Crystal record: CuMnPO4 (Cmcm)

The starting structure is that of LiNiPO4 (Cmcm), with Ni replaced by Mn, and Li replaced by Cu.

Method
VASP relaxed the atoms and the lattice in PBE+U, with PBE PAW potentials (O, P, Mn_pv, Cu), a 520 eV cutoff, Gaussian smearing of 0.05 eV, U = 3.9 eV on Mn d and 4×4×3 k-points along the computed cell's own vectors. r2SCAN was run once at that geometry, with no U, from the same starting spins. The spins are collinear and spin–orbit coupling is left out, so no moment has an orbital part. An atom's moment is the part within a sphere round it, so the atoms' moments needn't add up to the cell's. In a test, such moments on V to Ni lay typically 0.2 to 0.4 μB from measured ordered moments. In a test, a search of spin orders like the one below ended with antiparallel spins for three in four known antiferromagnets, and with parallel ones for seven in eight ferromagnets.

Computing times, on virtual CPUs of a shared server
Method | k-points | Work | Runs | Total CPU time
PBE+U (VASP) | 4×4×3 | 1 cell of 28 atoms, relaxed | 8 | 4.1 h
r2SCAN (VASP) | 4×4×3 | 1 cell of 28 atoms, fixed geometry | 1 | 60 min
A total includes any relaxation, mostly from another method's geometry, and further runs for band edges, spin states, other properties or references, whose cells and meshes can differ.

The PBE+U formation energy is against the pure elements, each relaxed by the same method but with no U on Mn. It includes the fitted corrections of Wang et al. (2021) that the Materials Project uses: −0.687 eV for each O and −1.668 eV for each Mn. In a test on known compounds, such values lay typically 0.05 eV per atom from measured enthalpies, and over 0.18 in one case of ten. It doesn't show whether the crystal is stable against other compounds.

Structure
The crystal is orthorhombic (Cmcm). Its 28-atom cell in JSON:
{"lattice_angstrom": [[5.6674, 0.0, 0.0], [0.0, 0.0, 6.3277], [0.0, -8.7623, 0.0]], "species": ["O", "O", "O", "O", "O", "O", "O", "O", "O", "O", "O", "O", "O", "O", "O", "O", "P", "P", "P", "P", "Mn", "Mn", "Mn", "Mn", "Cu", "Cu", "Cu", "Cu"], "fractional": [[0.5, 0.4479, 0.7508], [0.5, 0.0521, 0.7508], [0.5, 0.9479, 0.2492], [0.5, 0.5521, 0.2492], [0.2229, 0.25, 0.0388], [0.7771, 0.25, 0.0388], [0.2229, 0.75, 0.9612], [0.7771, 0.75, 0.9612], [0.0, 0.4479, 0.2508], [0.0, 0.0521, 0.2508], [0.0, 0.9479, 0.7492], [0.0, 0.5521, 0.7492], [0.7229, 0.25, 0.5388], [0.2771, 0.25, 0.5388], [0.7229, 0.75, 0.4612], [0.2771, 0.75, 0.4612], [0.5, 0.25, 0.6463], [0.5, 0.75, 0.3537], [0.0, 0.25, 0.1463], [0.0, 0.75, 0.8537], [0.5, 0.5, 0.0], [0.5, 0.0, 0.0], [0.0, 0.5, 0.5], [0.0, 0.0, 0.5], [0.5, 0.25, 0.3045], [0.5, 0.75, 0.6955], [0.0, 0.25, 0.8045], [0.0, 0.75, 0.1955]]}

Spin moments in μB, in the same order of atoms:
PBE+U: 0.02 −0.02 −0.02 0.02 0.00 0.00 0.00 0.00 −0.02 0.02 0.02 −0.02 0.00 0.00 0.00 0.00 0.00 0.00 0.00 0.00 4.65 −4.65 −4.65 4.65 0.00 0.00 0.00 0.00
r2SCAN: 0.02 −0.02 −0.02 0.02 0.00 0.00 0.00 0.00 −0.02 0.02 0.02 −0.02 0.00 0.00 0.00 0.00 0.00 0.00 0.00 0.00 4.58 −4.58 −4.58 4.58 0.00 0.00 0.00 0.00

Results
Net spin moment of the 28-atom cell: PBE+U gives 0.00 μB, r2SCAN gives 0.00 μB
Formation energy: PBE+U gives −2.095 eV/atom
Volume: PBE+U gives 11.22 Å³ per atom

In PBE+U the state given has antiparallel spins that cancel, and a gap at the computed k-points. Its spins started with sizes of 5 μB on Mn. The cell was doubled to hold this order. The crystal was first relaxed from a start with parallel spins, and two other patterns of signs were then tried at that geometry. The lower lay 13 meV per atom of Mn below the first state, so it was relaxed in its turn and is the one given. The first had parallel spins, with a net moment of 20.00 μB for this cell. An order that wasn't tried may lie lower. The relaxation kept the symmetry of the atoms and their starting spins. Any distortions of under 0.02 Å were then averaged out.